Relaxed structures: SrTi2SnO6

Hydrostatic pressure was applied to SrTi2SnO6. The atoms and the lattice relaxed at each pressure.

SrTi2SnO6 (P4/mmm), unstable to distortion according to a learned potential, relaxed in AM05 (VASP):
{"group": "P4/mmm", "cell": {"a": 3.903, "c": 7.812}, "sites": [["O", "1a", 0, 0, 0], ["O", "1b", 0, 0, 0.5], ["O", "4i", 0, 0.5, 0.2477], ["Sn", "1d", 0.5, 0.5, 0.5], ["Sr", "1c", 0.5, 0.5, 0], ["Ti", "2g", 0, 0, 0.2499]]}

SrTi2SnO6 (P4/mmm), at 1.5 GPa, relaxed in r2SCAN (VASP):
{"group": "P4/mmm", "cell": {"a": 3.906, "c": 7.819}, "sites": [["O", "1a", 0, 0, 0], ["O", "1b", 0, 0, 0.5], ["O", "4i", 0, 0.5, 0.247], ["Sn", "1d", 0.5, 0.5, 0.5], ["Sr", "1c", 0.5, 0.5, 0], ["Ti", "2g", 0, 0, 0.2495]]}

SrTi2SnO6 (P4/mmm), at 1.5 GPa, relaxed in PBEsol (Quantum ESPRESSO):
{"group": "P4/mmm", "cell": {"a": 3.886, "c": 7.779}, "sites": [["O", "1a", 0, 0, 0], ["O", "1b", 0, 0, 0.5], ["O", "4i", 0, 0.5, 0.2465], ["Sn", "1d", 0.5, 0.5, 0.5], ["Sr", "1c", 0.5, 0.5, 0], ["Ti", "2g", 0, 0, 0.2493]]}

SrTi2SnO6 (P4/mmm), at 1.5 GPa, relaxed in AM05 (VASP):
{"group": "P4/mmm", "cell": {"a": 3.893, "c": 7.791}, "sites": [["O", "1a", 0, 0, 0], ["O", "1b", 0, 0, 0.5], ["O", "4i", 0, 0.5, 0.2477], ["Sn", "1d", 0.5, 0.5, 0.5], ["Sr", "1c", 0.5, 0.5, 0], ["Ti", "2g", 0, 0, 0.2499]]}

SrTi2SnO6 (P4/mmm), at 3 GPa, relaxed in r2SCAN (VASP):
{"group": "P4/mmm", "cell": {"a": 3.896, "c": 7.799}, "sites": [["O", "1a", 0, 0, 0], ["O", "1b", 0, 0, 0.5], ["O", "4i", 0, 0.5, 0.247], ["Sn", "1d", 0.5, 0.5, 0.5], ["Sr", "1c", 0.5, 0.5, 0], ["Ti", "2g", 0, 0, 0.2495]]}

SrTi2SnO6 (P4/mmm), at 3 GPa, relaxed in PBEsol (Quantum ESPRESSO):
{"group": "P4/mmm", "cell": {"a": 3.876, "c": 7.759}, "sites": [["O", "1a", 0, 0, 0], ["O", "1b", 0, 0, 0.5], ["O", "4i", 0, 0.5, 0.2465], ["Sn", "1d", 0.5, 0.5, 0.5], ["Sr", "1c", 0.5, 0.5, 0], ["Ti", "2g", 0, 0, 0.2493]]}

SrTi2SnO6 (P4/mmm), at 3 GPa, relaxed in AM05 (VASP):
{"group": "P4/mmm", "cell": {"a": 3.883, "c": 7.771}, "sites": [["O", "1a", 0, 0, 0], ["O", "1b", 0, 0, 0.5], ["O", "4i", 0, 0.5, 0.2477], ["Sn", "1d", 0.5, 0.5, 0.5], ["Sr", "1c", 0.5, 0.5, 0], ["Ti", "2g", 0, 0, 0.2499]]}

SrTi2SnO6 (P4/mmm), at 4.5 GPa, relaxed in r2SCAN (VASP):
{"group": "P4/mmm", "cell": {"a": 3.887, "c": 7.78}, "sites": [["O", "1a", 0, 0, 0], ["O", "1b", 0, 0, 0.5], ["O", "4i", 0, 0.5, 0.247], ["Sn", "1d", 0.5, 0.5, 0.5], ["Sr", "1c", 0.5, 0.5, 0], ["Ti", "2g", 0, 0, 0.2495]]}

SrTi2SnO6 (P4/mmm), at 4.5 GPa, relaxed in PBEsol (Quantum ESPRESSO):
{"group": "P4/mmm", "cell": {"a": 3.866, "c": 7.74}, "sites": [["O", "1a", 0, 0, 0], ["O", "1b", 0, 0, 0.5], ["O", "4i", 0, 0.5, 0.2465], ["Sn", "1d", 0.5, 0.5, 0.5], ["Sr", "1c", 0.5, 0.5, 0], ["Ti", "2g", 0, 0, 0.2493]]}

SrTi2SnO6 (P4/mmm), at 4.5 GPa, relaxed in AM05 (VASP):
{"group": "P4/mmm", "cell": {"a": 3.873, "c": 7.752}, "sites": [["O", "1a", 0, 0, 0], ["O", "1b", 0, 0, 0.5], ["O", "4i", 0, 0.5, 0.2477], ["Sn", "1d", 0.5, 0.5, 0.5], ["Sr", "1c", 0.5, 0.5, 0], ["Ti", "2g", 0, 0, 0.2499]]}
